Relaxed structures: AgCu4NiSn2

In AgCu4NiSn2, every Sn atom was replaced by Al, In or Bi. Each began in the structure of AgCu4NiSn2, and the atoms and the lattice relaxed within its symmetry.

AgCu4NiSn2 (Pm), relaxed in LDA (CP2K):
{"group": "Pm", "cell": {"a": 5.448, "b": 4.26, "c": 5.454, "beta": 117.72}, "sites": [["Ag", "1a", 0.8399, 0, 0.1573], ["Cu", "1a", 0.3079, 0, 0.1395], ["Cu", "1a", 0.8561, 0, 0.6871], ["Cu", "1b", 0.1515, 0.5, 0.8477], ["Cu", "1b", 0.6835, 0.5, 0.8375], ["Ni", "1b", 0.1743, 0.5, 0.3359], ["Sn", "1a", 0.3341, 0, 0.6542], ["Sn", "1b", 0.6526, 0.5, 0.3409]]}

AgCu4NiAl2 (Pm), relaxed in PBEsol (VASP):
{"group": "Pm", "cell": {"a": 5.178, "b": 4.224, "c": 5.237, "beta": 118.99}, "sites": [["Ag", "1a", 0.8306, 0, 0.1593], ["Al", "1a", 0.3302, 0, 0.6531], ["Al", "1b", 0.6585, 0.5, 0.3418], ["Cu", "1a", 0.3264, 0, 0.1571], ["Cu", "1a", 0.8395, 0, 0.6668], ["Cu", "1b", 0.1663, 0.5, 0.8415], ["Cu", "1b", 0.666, 0.5, 0.8281], ["Ni", "1b", 0.1825, 0.5, 0.3522]]}

AgCu4NiAl2 (Pm), relaxed in LDA (CP2K):
{"group": "Pm", "cell": {"a": 5.138, "b": 4.18, "c": 5.186, "beta": 118.92}, "sites": [["Ag", "1a", 0.8323, 0, 0.161], ["Al", "1a", 0.3311, 0, 0.6537], ["Al", "1b", 0.6565, 0.5, 0.3412], ["Cu", "1a", 0.3275, 0, 0.1574], ["Cu", "1a", 0.84, 0, 0.6671], ["Cu", "1b", 0.1656, 0.5, 0.8405], ["Cu", "1b", 0.6644, 0.5, 0.8272], ["Ni", "1b", 0.1826, 0.5, 0.3519]]}

AgCu4NiIn2 (Pm), relaxed in PBEsol (VASP):
{"group": "Pm", "cell": {"a": 5.396, "b": 4.368, "c": 5.438, "beta": 118.17}, "sites": [["Ag", "1a", 0.8344, 0, 0.1568], ["Cu", "1a", 0.3115, 0, 0.1421], ["Cu", "1a", 0.8559, 0, 0.6843], ["Cu", "1b", 0.1586, 0.5, 0.8462], ["Cu", "1b", 0.683, 0.5, 0.843], ["In", "1a", 0.3364, 0, 0.6512], ["In", "1b", 0.6551, 0.5, 0.3437], ["Ni", "1b", 0.165, 0.5, 0.3328]]}

AgCu4NiIn2 (Pm), relaxed in LDA (CP2K):
{"group": "Pm", "cell": {"a": 5.358, "b": 4.325, "c": 5.39, "beta": 117.96}, "sites": [["Ag", "1a", 0.8355, 0, 0.1579], ["Cu", "1a", 0.3115, 0, 0.1412], ["Cu", "1a", 0.8574, 0, 0.6846], ["Cu", "1b", 0.1579, 0.5, 0.8461], ["Cu", "1b", 0.683, 0.5, 0.8435], ["In", "1a", 0.3378, 0, 0.6513], ["In", "1b", 0.6535, 0.5, 0.3438], ["Ni", "1b", 0.1635, 0.5, 0.3317]]}

AgCu4NiBi2 (Pm), relaxed in PBEsol (VASP):
{"group": "Pm", "cell": {"a": 5.31, "b": 3.87, "c": 6.388, "beta": 101.23}, "sites": [["Ag", "1a", 0.3931, 0, 0.0696], ["Bi", "1a", 0.2617, 0, 0.5801], ["Bi", "1b", 0.7226, 0.5, 0.4024], ["Cu", "1a", 0.7939, 0, 0.7377], ["Cu", "1a", 0.9156, 0, 0.1198], ["Cu", "1b", 0.0853, 0.5, 0.886], ["Cu", "1b", 0.6366, 0.5, 0.9268], ["Ni", "1b", 0.1912, 0.5, 0.2778]]}

AgCu4NiBi2 (Pm), relaxed in LDA (CP2K):
{"group": "Pm", "cell": {"a": 5.28, "b": 3.82, "c": 6.378, "beta": 101.21}, "sites": [["Ag", "1a", 0.3923, 0, 0.0707], ["Bi", "1a", 0.2633, 0, 0.5812], ["Bi", "1b", 0.7237, 0.5, 0.4019], ["Cu", "1a", 0.7944, 0, 0.7377], ["Cu", "1a", 0.9147, 0, 0.1181], ["Cu", "1b", 0.0846, 0.5, 0.8875], ["Cu", "1b", 0.636, 0.5, 0.927], ["Ni", "1b", 0.191, 0.5, 0.2758]]}

AgCu4NiAl2 (Pm), held on the lattice of AgCu4NiSn2, relaxed in r2SCAN (VASP):
{"group": "Pm", "cell": {"a": 5.486, "b": 4.339, "c": 5.531, "beta": 117.35}, "sites": [["Ag", "1a", 0.8347, 0, 0.1573], ["Al", "1a", 0.3335, 0, 0.6469], ["Al", "1b", 0.6449, 0.5, 0.3435], ["Cu", "1a", 0.3255, 0, 0.1517], ["Cu", "1a", 0.8506, 0, 0.6672], ["Cu", "1b", 0.1633, 0.5, 0.8444], ["Cu", "1b", 0.6552, 0.5, 0.8201], ["Ni", "1b", 0.1923, 0.5, 0.3689]]}

AgCu4NiAl2 (Pm), held on the lattice of AgCu4NiSn2, relaxed in PBEsol (VASP):
{"group": "Pm", "cell": {"a": 5.458, "b": 4.317, "c": 5.494, "beta": 117.57}, "sites": [["Ag", "1a", 0.835, 0, 0.1592], ["Al", "1a", 0.3319, 0, 0.6487], ["Al", "1b", 0.649, 0.5, 0.3418], ["Cu", "1a", 0.3249, 0, 0.1521], ["Cu", "1a", 0.849, 0, 0.6702], ["Cu", "1b", 0.1617, 0.5, 0.8433], ["Cu", "1b", 0.6572, 0.5, 0.821], ["Ni", "1b", 0.1913, 0.5, 0.3638]]}

AgCu4NiAl2 (Pm), held on the lattice of AgCu4NiSn2, relaxed in LDA (CP2K):
{"group": "Pm", "cell": {"a": 5.448, "b": 4.26, "c": 5.454, "beta": 117.72}, "sites": [["Ag", "1a", 0.8377, 0, 0.1635], ["Al", "1a", 0.332, 0, 0.6494], ["Al", "1b", 0.6452, 0.5, 0.3405], ["Cu", "1a", 0.3243, 0, 0.1515], ["Cu", "1a", 0.8498, 0, 0.6729], ["Cu", "1b", 0.1618, 0.5, 0.841], ["Cu", "1b", 0.656, 0.5, 0.8194], ["Ni", "1b", 0.1931, 0.5, 0.3618]]}
